Relaxed structures: YAl2N3

Films of YAl2N3 with (10-10) faces were cut to different thicknesses. Each has the bulk's composition, and bare surfaces. Indices refer to the conventional cell of the ordered crystal (P-3m1). The in-plane lattice was held at the bulk's, and all atoms relaxed.

The (10-10) surface of YAl2N3 (P-3m1), 5.4 Å film, relaxed in PBE (Quantum ESPRESSO):
12
Lattice="3.1097 0 0 0 7.5597 0 0 0 17.482" pbc="T T F"
N 0 1.45 6.652
Y 1.555 0.048 7.045
Al 0 4.711 7.1
N 1.555 3.884 7.597
Al 0 2.356 8.244
N 0 6.167 8.286
N 1.555 1.393 9.196
Al 1.555 5.203 9.238
N 0 3.676 9.885
Al 1.555 2.849 10.382
Y 0 7.512 10.437
N 1.555 6.109 10.83

The (10-10) surface of YAl2N3 (P-3m1), 8.1 Å film, relaxed in PBE (Quantum ESPRESSO):
18
Lattice="3.1097 0 0 0 7.5597 0 0 0 20.1711" pbc="T T F"
N 0 1.488 6.703
Y 1.555 0.085 6.924
Al 0 4.712 7.135
N 1.555 3.874 7.634
Al 0 2.41 8.324
N 0 6.162 8.262
N 1.555 1.478 9.202
Al 1.555 4.984 9.335
Y 0 0 10.086
N 0 3.78 10.086
Al 1.555 2.576 10.836
N 1.555 6.081 10.969
Al 0 5.15 11.847
N 0 1.398 11.909
N 1.555 3.686 12.537
Al 0 2.848 13.036
Y 1.555 7.474 13.248
N 0 6.072 13.468

The (10-10) surface of YAl2N3 (P-3m1), 10.8 Å film, relaxed in PBE (Quantum ESPRESSO):
24
Lattice="3.1097 0 0 0 7.5597 0 0 0 22.8603" pbc="T T F"
N 0 1.578 6.731
Y 1.555 0.164 6.854
Al 0 4.725 7.16
N 1.555 3.905 7.702
N 0 6.242 8.16
Al 0 2.453 8.389
N 1.555 1.522 9.251
Al 1.555 4.933 9.407
Y 0 7.557 9.954
N 0 3.823 10.147
Al 1.555 2.566 10.997
N 1.555 6.088 10.985
N 0 1.472 11.876
Al 0 4.994 11.863
N 1.555 3.736 12.713
Y 1.555 0.003 12.906
Al 0 2.626 13.453
N 0 6.037 13.609
Al 1.555 5.107 14.471
N 1.555 1.317 14.701
N 0 3.655 15.158
Al 1.555 2.835 15.7
Y 0 7.396 16.007
N 1.555 5.982 16.129

The (10-10) surface of YAl2N3 (P-3m1), 13.4 Å film, relaxed in PBE (Quantum ESPRESSO):
30
Lattice="3.1097 0 0 0 7.5597 0 0 0 25.5495" pbc="T T F"
Y 1.555 1.022 6.461
N 0 2.522 6.631
Al 0 5.207 7.262
N 0 7.009 7.294
N 1.555 4.501 8.011
Al 0 2.804 8.448
N 1.555 1.697 9.201
Y 0 0.016 9.501
Al 1.555 4.772 9.786
N 0 3.82 10.339
N 1.555 6.205 10.916
Al 1.555 2.472 11.087
N 0 1.485 11.885
Al 0 4.977 12.005
Y 1.555 0 12.775
N 1.555 3.78 12.775
Al 0 2.583 13.544
N 0 6.075 13.664
Al 1.555 5.087 14.462
N 1.555 1.355 14.634
N 0 3.74 15.21
Al 1.555 2.788 15.764
Y 0 7.544 16.049
N 1.555 5.862 16.348
Al 0 4.756 17.102
N 1.555 3.058 17.538
N 0 0.551 18.255
Al 0 2.353 18.288
N 0 5.038 18.918
Y 1.555 6.537 19.089
